Relaxed structures: HfTi3Si8

In HfTi3Si8, one Si atom in 24 (next to 2 Si and 4 Ti) was replaced by Ga or As. All runs used one cell of 36 atoms, in which the atoms and the lattice relaxed.

HfTi3Si8 (C2), relaxed in r2SCAN (VASP):
{"group": "C2", "cell": {"a": 3.562, "b": 13.842, "c": 7.166, "beta": 90.01}, "sites": [["Hf", "2a", 0, 0.8959, 0], ["Si", "2a", 0, 0.2446, 0], ["Si", "2a", 0, 0.5593, 0], ["Si", "2b", 0, 0.2493, 0.5], ["Si", "2b", 0, 0.5628, 0.5], ["Si", "4c", 0, 0.4471, 0.2579], ["Si", "4c", 0, 0.7469, 0.7469], ["Ti", "2b", 0, 0.894, 0.5], ["Ti", "4c", 0, 0.1031, 0.7488]]}

Ga substituting for Si (next to 2 Si and 4 Ti) in HfTi3Si8 (C2), 1 in 24, relaxed in r2SCAN (VASP):
36
Lattice="-7.1842 3.5662 0 0.0006 -5.3482 -6.9294 0.0006 -5.3482 6.9294" pbc="T T T"
Hf 0.001 -5.348 -5.491
Si -5.367 -5.345 -3.42
Si -1.815 -5.346 -3.423
Si -7.178 -3.561 -3.389
Si -3.592 -3.565 -3.45
Si -0.005 -3.569 -3.389
Si -5.368 -1.784 -3.423
Si -1.816 -1.786 -3.42
Ti -1.767 -7.101 -1.432
Ti -5.375 -3.565 -1.424
Ti -1.808 -3.565 -1.424
Ti -5.416 -0.029 -1.432
Si -3.591 -5.361 -0.855
Si -3.593 -1.769 -0.855
Si -0.004 -8.907 -0.81
Si 0.001 -5.348 -0.813
Si -7.179 1.777 -0.81
Si -1.865 -8.915 0.711
Si -5.331 -5.346 0.737
Si -1.85 -5.345 0.741
Si -5.333 -1.785 0.741
Si -1.852 -1.784 0.737
Si -5.319 1.785 0.711
Hf -0.002 -7.135 1.443
Hf -7.181 0.005 1.443
Ti -3.591 -7.119 1.482
Ti -3.592 -3.565 1.478
Ti -3.592 -0.011 1.482
Si -3.592 -5.351 3.489
Si 0.001 -5.348 3.537
Si -5.372 -3.566 3.512
Si -1.811 -3.565 3.512
Si -3.591 -1.779 3.489
Ti -1.767 -5.378 5.498
Ti -5.416 -1.752 5.498
Ga -3.592 -3.565 5.949

Ga substituting for Si (next to 2 Si and 4 Ti) in HfTi3Si8 (C2), 1 in 24, relaxed in PBEsol (VASP):
36
Lattice="-7.1724 3.5582 0 0.0011 -5.335 -6.8217 0.0011 -5.335 6.8217" pbc="T T T"
Hf 0.001 -5.335 -5.418
Si -5.356 -5.331 -3.37
Si -1.813 -5.333 -3.372
Si -3.585 -3.556 -3.399
Si -5.357 -1.779 -3.372
Si -1.814 -1.781 -3.37
Si -7.165 -3.552 -3.332
Si -0.005 -3.56 -3.332
Ti -1.769 -7.084 -1.397
Ti -5.363 -3.555 -1.389
Ti -1.808 -3.556 -1.389
Ti -5.402 -0.028 -1.397
Si -3.584 -5.346 -0.871
Si -3.586 -1.766 -0.871
Si -0.004 -8.884 -0.827
Si 0.001 -5.335 -0.83
Si -7.166 1.772 -0.827
Si -1.862 -8.893 0.731
Si -5.308 1.781 0.731
Si -5.318 -5.332 0.753
Si -1.85 -5.332 0.756
Si -5.32 -1.78 0.756
Si -1.852 -1.78 0.753
Ti -3.584 -7.101 1.445
Hf -0.001 -7.117 1.407
Ti -3.585 -3.556 1.44
Hf -7.169 0.005 1.407
Ti -3.586 -0.011 1.445
Si -3.585 -5.338 3.433
Si -3.586 -1.774 3.433
Si 0.001 -5.335 3.486
Si -5.361 -3.556 3.455
Si -1.809 -3.556 3.455
Ti -1.767 -5.364 5.426
Ti -5.403 -1.747 5.426
Ga -3.585 -3.556 5.846

As substituting for Si (next to 2 Si and 4 Ti) in HfTi3Si8 (C2), 1 in 24, relaxed in r2SCAN (VASP):
36
Lattice="-7.167 3.5721 0 0.0018 -5.3546 -6.9547 0.0018 -5.3546 6.9547" pbc="T T T"
Hf 0.002 -5.355 -5.503
Si -3.582 -3.569 -3.464
Si 0 -7.143 -3.412
Si -5.356 -5.355 -3.434
Si -1.809 -5.355 -3.433
Si -5.354 -1.782 -3.433
Si -1.808 -1.782 -3.434
Si -7.164 0.005 -3.412
Ti -1.803 -7.139 -1.455
Ti -5.361 0.002 -1.455
Ti -5.376 -3.569 -1.45
Ti -1.787 -3.569 -1.45
Si -3.585 -5.344 -0.889
Si -3.579 -1.793 -0.889
Si -0.015 -8.923 -0.808
Si 0.002 -5.355 -0.824
Si -7.149 1.786 -0.808
Si -5.315 -5.352 0.723
Si -1.853 -5.357 0.717
Si -5.311 -1.78 0.717
Si -1.848 -1.785 0.723
Si -1.814 -8.919 0.856
Si -5.349 1.781 0.856
Hf -7.156 -3.556 1.443
Hf -0.007 -3.582 1.443
Ti -3.584 -7.137 1.491
Ti -3.582 -3.569 1.455
Ti -3.579 0 1.491
Si -3.58 -5.353 3.46
Si 0.002 -5.355 3.544
Si -5.353 -3.567 3.496
Si -1.811 -3.57 3.496
Si -3.583 -1.784 3.46
Ti -1.795 -5.355 5.5
Ti -5.369 -1.782 5.5
As -3.582 -3.569 6.136

As substituting for Si (next to 2 Si and 4 Ti) in HfTi3Si8 (C2), 1 in 24, relaxed in PBEsol (VASP):
36
Lattice="-7.1562 3.5618 0 0.0011 -5.3404 -6.8421 0.0011 -5.3404 6.8421" pbc="T T T"
Hf 0.001 -5.34 -5.429
Si -0.001 -7.124 -3.352
Si -5.347 -5.342 -3.381
Si -1.809 -5.341 -3.379
Si -3.577 -3.56 -3.41
Si -5.345 -1.778 -3.379
Si -1.807 -1.777 -3.381
Si -7.153 0.005 -3.352
Ti -1.805 -7.122 -1.417
Ti -5.367 -3.56 -1.414
Ti -1.787 -3.559 -1.414
Ti -5.349 0.003 -1.417
Si -3.58 -5.33 -0.901
Si -3.574 -1.789 -0.901
Si -0.015 -8.9 -0.824
Si 0.001 -5.34 -0.84
Si -7.139 1.781 -0.824
Si -5.305 -5.338 0.74
Si -1.854 -5.343 0.734
Si -5.3 -1.776 0.734
Si -1.849 -1.781 0.74
Si -1.816 -8.895 0.872
Si -5.338 1.776 0.872
Ti -3.58 -7.12 1.449
Ti -3.577 -3.56 1.419
Hf -0.008 -3.572 1.406
Hf -7.146 -3.547 1.406
Ti -3.574 0.001 1.449
Si -3.576 -5.341 3.401
Si -5.345 -3.558 3.438
Si -1.809 -3.561 3.438
Si -3.578 -1.778 3.401
Si 0.001 -5.34 3.492
Ti -1.797 -5.34 5.426
Ti -5.357 -1.779 5.426
As -3.577 -3.56 6.009
